Crystal record: SnAl2HfO6 (P4/mmm)

SnAl2HfO6 was built from PbAl2HfO6 (P4/mmm; itself made from LaAlO3 by substitution) by replacing Pb by Sn.

VASP relaxed the cell in PBE, with PBE PAW potentials (O, Al, Sn_d, Hf_pv), a 520 eV cutoff, Gaussian smearing of 0.02 eV. That geometry also served for the hybrid HSE06@PBE (GPAW) and LAK (VASP). A copy was also relaxed with the machine-learned potential MACE-MPA-0.

Computing times, on virtual CPUs of a shared server
Method | k-points | One run
PBE (VASP) | 6×6×3 | not given
LAK (VASP) | 6×6×3 | not given
HSE06@PBE (GPAW) | 4×4×2 | 3.1 min on 2 CPUs
MACE-MPA-0 | n/a | under 1 s on 1 CPU
One run is the wall time to compute the 10-atom cell from scratch, at fixed geometry with those k-points, plus any analysis of its bands, orbitals and charges, which differs between methods.

A machine-learned potential finds that this structure, once disturbed, distorts and gains at least 172 meV per atom.

The crystal is tetragonal (P4/mmm). Its primitive cell in extended XYZ format, in Å:
10
Lattice="3.7009 0 0 0 3.7009 0 0 0 7.5013" pbc="T T T"
O 1.85 0 5.351
O 0 1.85 5.351
O 0 0 0
O 1.85 0 2.151
O 0 1.85 2.151
O 0 0 3.751
Al 0 0 5.581
Al 0 0 1.92
Hf 1.85 1.85 3.751
Sn 1.85 1.85 0

Al has 6 O at 1.83 to 1.92 Å.

Band gap (eV): PBE gives 1.67, HSE06@PBE gives 2.80, LAK gives 2.02
Formation energy (eV/atom): PBE gives −2.451, MACE-MPA-0 gives −2.596
Volume per atom (Å³): PBE gives 10.27, MACE-MPA-0 gives 10.36
Bulk modulus (GPa): PBE gives 195, MACE-MPA-0 gives 192
Harmonic-mean electron mass (m_e): PBE gives 0.486, LAK gives 0.572
Harmonic-mean hole mass (m_e): PBE gives 0.39, LAK gives 0.41
Mean electronic permittivity: PBE gives 6.79
Shear modulus (GPa): PBE gives 118, MACE-MPA-0 gives 114

In PBE the gap is indirect; the valence edge is mainly O p and Sn s; the conduction edge is mainly Hf d.

At 0 K, PBE finds it unstable, with imaginary vibration at the zone centre (down to 221i cm⁻¹).